Relaxed structures: InAl3N4

Biaxial strain was applied to InAl3N4 in the (0001) plane. Positive strain is tensile. Indices refer to the conventional cell of the ordered crystal (P3m1). The atoms and the rest of the lattice relaxed, so that the only stress is the imposed one.

InAl3N4 (P3m1), -0.5% biaxial strain in the (0001) plane, relaxed in PBEsol (VASP):
{"group": "P3m1", "cell": {"a": 3.191, "c": 10.492}, "sites": [["Al", "1b", "1/3", "2/3", 0.5012], ["Al", "1c", "2/3", "1/3", 0.2655], ["Al", "1c", "2/3", "1/3", 0.7364], ["In", "1b", "1/3", "2/3", 0.0035], ["N", "1b", "1/3", "2/3", 0.2115], ["N", "1b", "1/3", "2/3", 0.6813], ["N", "1c", "2/3", "1/3", 0.4458], ["N", "1c", "2/3", "1/3", 0.9147]]}

InAl3N4 (P3m1), -1% biaxial strain in the (0001) plane, relaxed in PBEsol (VASP):
{"group": "P3m1", "cell": {"a": 3.175, "c": 10.522}, "sites": [["Al", "1b", "1/3", "2/3", 0.5015], ["Al", "1c", "2/3", "1/3", 0.2658], ["Al", "1c", "2/3", "1/3", 0.7367], ["In", "1b", "1/3", "2/3", 0.0041], ["N", "1b", "1/3", "2/3", 0.2112], ["N", "1b", "1/3", "2/3", 0.681], ["N", "1c", "2/3", "1/3", 0.4454], ["N", "1c", "2/3", "1/3", 0.9143]]}

InAl3N4 (P3m1), -1.5% biaxial strain in the (0001) plane, relaxed in PBEsol (VASP):
{"group": "P3m1", "cell": {"a": 3.159, "c": 10.551}, "sites": [["Al", "1b", "1/3", "2/3", 0.5018], ["Al", "1c", "2/3", "1/3", 0.266], ["Al", "1c", "2/3", "1/3", 0.737], ["In", "1b", "1/3", "2/3", 0.0047], ["N", "1b", "1/3", "2/3", 0.2109], ["N", "1b", "1/3", "2/3", 0.6806], ["N", "1c", "2/3", "1/3", 0.4451], ["N", "1c", "2/3", "1/3", 0.9139]]}

InAl3N4 (P3m1), -1.5% biaxial strain in the (0001) plane, other dimensions held, relaxed in PBEsol (VASP):
{"group": "P3m1", "cell": {"a": 3.159, "c": 10.461}, "sites": [["Al", "1b", "1/3", "2/3", 0.5014], ["Al", "1c", "2/3", "1/3", 0.2658], ["Al", "1c", "2/3", "1/3", 0.7364], ["In", "1b", "1/3", "2/3", 0.0044], ["N", "1b", "1/3", "2/3", 0.2114], ["N", "1b", "1/3", "2/3", 0.681], ["N", "1c", "2/3", "1/3", 0.4455], ["N", "1c", "2/3", "1/3", 0.9141]]}
